Relaxed structures: Na2H4BO4Cl

In Na2H4BO4Cl, one Cl atom in 4 was replaced by Se or I. All runs used one cell of 48 atoms, in which the atoms and the lattice relaxed.

Na2H4BO4Cl (P4/nmm), relaxed in r2SCAN+D3(BJ):
{"group": "P4/nmm", "origin": 2, "cell": {"a": 7.167, "c": 4.768}, "sites": [["B", "2b", 0.25, 0.75, 0.5], ["Cl", "2c", 0.25, 0.25, 0.2366], ["H", "8i", 0.0213, 0.25, 0.5653], ["Na", "4d", 0, 0, 0], ["O", "8i", 0.086, 0.75, 0.3115]]}

Na2H4BO4Cl (P4/nmm), relaxed in HSE12:
{"group": "P4/nmm", "origin": 2, "cell": {"a": 7.269, "c": 4.813}, "sites": [["B", "2b", 0.25, 0.75, 0.5], ["Cl", "2c", 0.25, 0.25, 0.2416], ["H", "8i", 0.0168, 0.25, 0.5641], ["Na", "4d", 0, 0, 0], ["O", "8i", 0.0885, 0.75, 0.3148]]}

Na2H4BO4Cl (P4/nmm), relaxed in HSE06:
{"group": "P4/nmm", "origin": 2, "cell": {"a": 7.289, "c": 4.823}, "sites": [["B", "2b", 0.25, 0.75, 0.5], ["Cl", "2c", 0.25, 0.25, 0.2427], ["H", "8i", 0.0166, 0.25, 0.5638], ["Na", "4d", 0, 0, 0], ["O", "8i", 0.0886, 0.75, 0.3147]]}

Se substituting for Cl in Na2H4BO4Cl (P4/nmm), 1 in 4, spin-polarized, relaxed in r2SCAN:
{"group": "I4mm", "cell": {"a": 10.286, "c": 9.633}, "sites": [["B", "8c", 0.2497, 0.2497, 0], ["Cl", "2a", 0, 0, 0.8642], ["Cl", "4b", 0, 0.5, 0.1297], ["H", "8c", 0.1146, 0.1146, 0.029], ["H", "8c", 0.1167, 0.1167, 0.5405], ["H", "16e", 0.1143, 0.3821, 0.4673], ["Na", "8d", 0, 0.2507, 0.7514], ["Na", "8d", 0, 0.2546, 0.2433], ["O", "8c", 0.1673, 0.1673, 0.0904], ["O", "8c", 0.1719, 0.1719, 0.5977], ["O", "16e", 0.168, 0.3299, 0.4064], ["Se", "2a", 0, 0, 0.3774]]}

Se substituting for Cl in Na2H4BO4Cl (P4/nmm), 1 in 4, spin-polarized, relaxed in PBEsol:
{"group": "I4mm", "cell": {"a": 10.281, "c": 9.609}, "sites": [["B", "8c", 0.25, 0.25, 0], ["Cl", "2a", 0, 0, 0.8738], ["Cl", "4b", 0, 0.5, 0.1205], ["H", "8c", 0.1142, 0.1142, 0.0273], ["H", "8c", 0.1156, 0.1156, 0.5386], ["H", "16e", 0.1134, 0.3826, 0.4692], ["Na", "8d", 0, 0.2508, 0.7515], ["Na", "8d", 0, 0.2537, 0.2435], ["O", "8c", 0.1672, 0.1672, 0.0906], ["O", "8c", 0.1713, 0.1713, 0.5979], ["O", "16e", 0.1674, 0.33, 0.4063], ["Se", "2a", 0, 0, 0.3831]]}

Se substituting for Cl in Na2H4BO4Cl (P4/nmm), 1 in 4, spin-polarized, relaxed in r2SCAN+D3(BJ):
{"group": "I4mm", "cell": {"a": 10.204, "c": 9.569}, "sites": [["B", "8c", 0.2498, 0.2498, 0], ["Cl", "2a", 0, 0, 0.8634], ["Cl", "4b", 0, 0.5, 0.13], ["H", "8c", 0.1137, 0.1137, 0.0288], ["H", "8c", 0.1157, 0.1157, 0.541], ["H", "16e", 0.1132, 0.3829, 0.4672], ["Na", "8d", 0, 0.251, 0.7515], ["Na", "8d", 0, 0.2542, 0.2433], ["O", "8c", 0.1667, 0.1667, 0.0907], ["O", "8c", 0.1715, 0.1715, 0.5985], ["O", "16e", 0.1672, 0.3302, 0.4059], ["Se", "2a", 0, 0, 0.3767]]}

I substituting for Cl in Na2H4BO4Cl (P4/nmm), 1 in 4, relaxed in r2SCAN (doubtful):
{"group": "I4mm", "cell": {"a": 10.421, "c": 9.626}, "sites": [["B", "8c", 0.2468, 0.2468, 0.0004], ["Cl", "2a", 0, 0, 0.8591], ["Cl", "4b", 0, 0.5, 0.1285], ["H", "8c", 0.1134, 0.1134, 0.0285], ["H", "8c", 0.1223, 0.1223, 0.5418], ["H", "16e", 0.1176, 0.3822, 0.4679], ["I", "2a", 0, 0, 0.3701], ["Na", "8d", 0, 0.2506, 0.7517], ["Na", "8d", 0, 0.2605, 0.242], ["O", "8c", 0.1653, 0.1653, 0.0899], ["O", "8c", 0.1763, 0.1763, 0.5995], ["O", "16e", 0.1688, 0.3292, 0.9069]]}

I substituting for Cl in Na2H4BO4Cl (P4/nmm), 1 in 4, relaxed in PBEsol:
{"group": "I4mm", "cell": {"a": 10.417, "c": 9.595}, "sites": [["B", "8c", 0.2471, 0.2471, 0.0005], ["Cl", "2a", 0, 0, 0.8704], ["Cl", "4b", 0, 0.5, 0.1189], ["H", "8c", 0.113, 0.113, 0.0276], ["H", "8c", 0.1214, 0.1214, 0.5391], ["H", "16e", 0.1168, 0.3828, 0.4699], ["I", "2a", 0, 0, 0.3735], ["Na", "8d", 0, 0.2502, 0.7521], ["Na", "8d", 0, 0.2605, 0.2418], ["O", "8c", 0.1654, 0.1654, 0.0907], ["O", "8c", 0.1754, 0.1754, 0.5995], ["O", "16e", 0.1686, 0.3296, 0.9068]]}

I substituting for Cl in Na2H4BO4Cl (P4/nmm), 1 in 4, relaxed in r2SCAN+D3(BJ):
{"group": "I4mm", "cell": {"a": 10.339, "c": 9.556}, "sites": [["B", "8c", 0.2469, 0.2469, 0.0003], ["Cl", "2a", 0, 0, 0.8583], ["Cl", "4b", 0, 0.5, 0.1286], ["H", "8c", 0.1124, 0.1124, 0.028], ["H", "8c", 0.1215, 0.1215, 0.5427], ["H", "16e", 0.1164, 0.3829, 0.4679], ["I", "2a", 0, 0, 0.37], ["Na", "8d", 0, 0.251, 0.7517], ["Na", "8d", 0, 0.2604, 0.2419], ["O", "8c", 0.1646, 0.1646, 0.0901], ["O", "8c", 0.1759, 0.1759, 0.6006], ["O", "16e", 0.1685, 0.33, 0.9063]]}

I substituting for Cl in Na2H4BO4Cl (P4/nmm), 1 in 4, relaxed in HSE12:
{"group": "I4mm", "cell": {"a": 10.484, "c": 9.674}, "sites": [["B", "8c", 0.2468, 0.2468, 0.0004], ["Cl", "2a", 0, 0, 0.8622], ["Cl", "4b", 0, 0.5, 0.1268], ["H", "8c", 0.1148, 0.1148, 0.0288], ["H", "8c", 0.1235, 0.1235, 0.5401], ["H", "16e", 0.1189, 0.381, 0.9685], ["I", "2a", 0, 0, 0.3699], ["Na", "8d", 0, 0.2502, 0.752], ["Na", "8d", 0, 0.2604, 0.2419], ["O", "8c", 0.1662, 0.1662, 0.0893], ["O", "8c", 0.1765, 0.1765, 0.5975], ["O", "16e", 0.1691, 0.3281, 0.9082]]}

I substituting for Cl in Na2H4BO4Cl (P4/nmm), 1 in 4, relaxed in HSE06:
{"group": "I4mm", "cell": {"a": 10.51, "c": 9.694}, "sites": [["B", "8c", 0.2468, 0.2468, 0.0004], ["Cl", "2a", 0, 0, 0.8627], ["Cl", "4b", 0, 0.5, 0.1265], ["H", "8c", 0.1149, 0.1149, 0.0288], ["H", "8c", 0.1235, 0.1235, 0.5398], ["H", "16e", 0.1189, 0.3809, 0.9686], ["I", "2a", 0, 0, 0.3704], ["Na", "8d", 0, 0.2502, 0.7519], ["Na", "8d", 0, 0.2603, 0.242], ["O", "8c", 0.1663, 0.1663, 0.0894], ["O", "8c", 0.1765, 0.1765, 0.5975], ["O", "16e", 0.1692, 0.3281, 0.9082]]}
